Relaxed structures: K2SiF6

In K2SiF6, every Si atom was replaced by Ni or Sn. Each began in the structure of K2SiF6, and the atoms and the lattice relaxed within its symmetry.

K2SnF6 (Fm-3m), unstable to distortion according to a learned potential, relaxed in r2SCAN (VASP):
{"group": "Fm-3m", "cell": {"a": 8.4}, "sites": [["F", "24e", 0, 0, 0.2351], ["K", "8c", 0.25, 0.25, 0.25], ["Sn", "4a", 0, 0, 0]]}

K2SnF6 (Fm-3m), unstable to distortion according to a learned potential, relaxed in PBEsol (VASP):
{"group": "Fm-3m", "cell": {"a": 8.471}, "sites": [["F", "24e", 0, 0, 0.234], ["K", "8c", 0.25, 0.25, 0.25], ["Sn", "4a", 0, 0, 0]]}

K2NiF6 (Fm-3m), held on the lattice of K2SiF6, relaxed in r2SCAN (VASP):
{"group": "Fm-3m", "cell": {"a": 8.016}, "sites": [["F", "24e", 0, 0, 0.2226], ["K", "8c", 0.25, 0.25, 0.25], ["Ni", "4a", 0, 0, 0]]}

K2NiF6 (Fm-3m), held on the lattice of K2SiF6, relaxed in PBEsol (VASP):
{"group": "Fm-3m", "cell": {"a": 8.071}, "sites": [["F", "24e", 0, 0, 0.2214], ["K", "8c", 0.25, 0.25, 0.25], ["Ni", "4a", 0, 0, 0]]}
